In3AlO6 (R3)

The starting structure is that of In2O3 (R-3c), with 1/4 of the In replaced by Al in one ordered arrangement.

Structure relaxed by PBEsol in our DFT code. Also run on that structure: the hybrid PBE0@PBE (GPAW). Relaxed separately: the machine-learned potential MACE-MPA-0 and r2SCAN+rVV10 (our DFT code).

Computing times, on virtual CPUs of a shared Intel Xeon (Granite Rapids) server
Method | k-points | One run
PBEsol (our DFT code) | 6×6×6 | 80 s on 1 CPU
r2SCAN+rVV10 (our DFT code) | 6×6×6 | 52 s on 1 CPU
PBE0@PBE (GPAW) | 3×3×3 | not given
MACE-MPA-0 | n/a | under 1 s on 1 CPU
One run is the wall time to compute the 10-atom cell from scratch, at fixed geometry with those k-points, plus any analysis of its bands, orbitals and charges, which differs between methods.

In r2SCAN+rVV10, the valence edge lies off the points of symmetry and was only roughly located, which at times puts the hole mass 10% or more off.

The crystal is trigonal (R3). Its primitive cell in fractional coordinates:
a, b, c = 5.608, 5.608, 5.608 Å; α, β, γ = 56.78°, 56.78°, 56.78°
O 0.0445 0.7922 0.4167
O 0.7922 0.4167 0.0445
O 0.4167 0.0445 0.7922
O 0.9566 0.2554 0.5176
O 0.5176 0.9566 0.2554
O 0.2554 0.5176 0.9566
Al 0.1509 0.1509 0.1509
In 0.6427 0.6427 0.6427
In 0.8586 0.8586 0.8586
In 0.3648 0.3648 0.3648

Al has 6 O at 1.92 to 1.98 Å; In has 6 O at 2.11 to 2.27 Å.

At 0 K, PBEsol finds no imaginary vibration at the zone centre.

Property | PBEsol | PBE0@PBE | MACE-MPA-0 | r2SCAN+rVV10
Band gap (eV) | 1.74 | 4.07 | n/a | 2.45
Formation energy (eV/atom) | −1.954 | n/a | −2.038 | −2.220
Volume per atom (Å³) | 11.54 | n/a | 11.90 | 11.43
Bulk modulus (GPa) | 178 | n/a | 165 | n/a
Harmonic-mean electron mass (m_e) | 0.205 | n/a | n/a | 0.238
Harmonic-mean hole mass (m_e) | n/a | n/a | n/a | 2.68

In PBEsol the gap is indirect; the valence edge is mainly O p; the conduction edge is mainly In s and O s.